Relaxed structures: Bi2IBr

Shear strain was applied to Bi2IBr between [100] and [010]. The strain is the decrease of the right angle between them, in hundredths of a radian. Indices refer to the conventional cell of the ordered crystal (Cm). Only the atoms relaxed in the strained cells.

Bi2IBr (Cm), relaxed in PBE+D3(BJ) (GPAW):
{"group": "Cm", "cell": {"a": 14.143, "b": 4.314, "c": 19.474, "beta": 93.57}, "sites": [["Bi", "2a", 0.0089, 0, 0.9025], ["Bi", "2a", 0.0394, 0, 0.2551], ["Bi", "2a", 0.1872, 0.5, 0.2402], ["Bi", "2a", 0.2341, 0.5, 0.3961], ["Bi", "2a", 0.2653, 0, 0.6013], ["Bi", "2a", 0.3135, 0, 0.7568], ["Bi", "2a", 0.4621, 0.5, 0.7468], ["Bi", "2a", 0.4802, 0.5, 0.1014], ["Br", "2a", 0.1065, 0, 0.436], ["Br", "2a", 0.1103, 0.5, 0.0647], ["Br", "2a", 0.3509, 0, 0.1387], ["Br", "2a", 0.3776, 0, 0.9378], ["I", "2a", 0.1185, 0.5, 0.6358], ["I", "2a", 0.1557, 0.5, 0.8657], ["I", "2a", 0.3827, 0, 0.3648], ["I", "2a", 0.407, 0.5, 0.5564]]}

Bi2IBr (Cm), +1.5% shear strain between [100] and [010], relaxed in PBE+D3(BJ) (GPAW):
16
Lattice="-7.0858 -2.2105 0 -7.0535 2.1044 0 1.2078 0.0091 -19.4352" pbc="T T T"
Br -4.378 -0.059 -18.179
Bi 0.807 0.014 -17.465
Br -8.137 -0.034 -16.739
Bi -3.505 -0.044 -14.766
Bi -12.683 -0.085 -14.476
I -7.963 -0.082 -12.345
Bi -3.031 -0.024 -11.736
Br -11.954 -0.058 -10.96
I -0.779 -0.037 -8.623
Bi -9.904 -0.075 -7.751
I -4.952 -0.019 -7.078
Bi -0.23 -0.016 -4.921
Bi -9.413 -0.057 -4.727
I -4.707 -0.058 -2.611
Bi -13.897 -0.106 -1.895
Br -8.726 -0.037 -1.209

Bi2IBr (Cm), +3% shear strain between [100] and [010], relaxed in PBE+D3(BJ) (GPAW):
16
Lattice="-7.102 -2.2635 0 -7.0373 2.0514 0 1.2078 0.0181 -19.4352" pbc="T T T"
Br -4.376 -0.108 -18.179
Bi 0.81 0.038 -17.467
Br -8.133 -0.058 -16.742
Bi -3.506 -0.077 -14.766
Bi -12.683 -0.159 -14.478
I -7.968 -0.152 -12.346
Bi -3.035 -0.037 -11.735
Br -11.955 -0.103 -10.956
I -0.78 -0.085 -8.628
Bi -9.902 -0.161 -7.752
I -4.947 -0.049 -7.073
Bi -0.23 -0.042 -4.919
Bi -9.412 -0.125 -4.728
I -4.711 -0.128 -2.61
Bi -13.899 -0.223 -1.892
Br -8.726 -0.084 -1.208

Bi2IBr (Cm), +4.5% shear strain between [100] and [010], relaxed in PBE+D3(BJ) (GPAW):
16
Lattice="-7.1182 -2.3166 0 -7.0211 1.9983 0 1.2078 0.0272 -19.4352" pbc="T T T"
Br -4.371 -0.156 -18.179
Bi 0.814 0.063 -17.471
Br -8.128 -0.079 -16.747
Bi -3.512 -0.11 -14.762
Bi -12.688 -0.232 -14.48
I -7.982 -0.223 -12.347
Bi -3.046 -0.049 -11.731
Br -11.962 -0.149 -10.95
I -0.776 -0.134 -8.636
Bi -9.894 -0.247 -7.756
I -4.934 -0.078 -7.068
Bi -0.225 -0.069 -4.917
Bi -9.406 -0.194 -4.733
I -4.715 -0.199 -2.609
Bi -13.901 -0.341 -1.89
Br -8.725 -0.132 -1.206
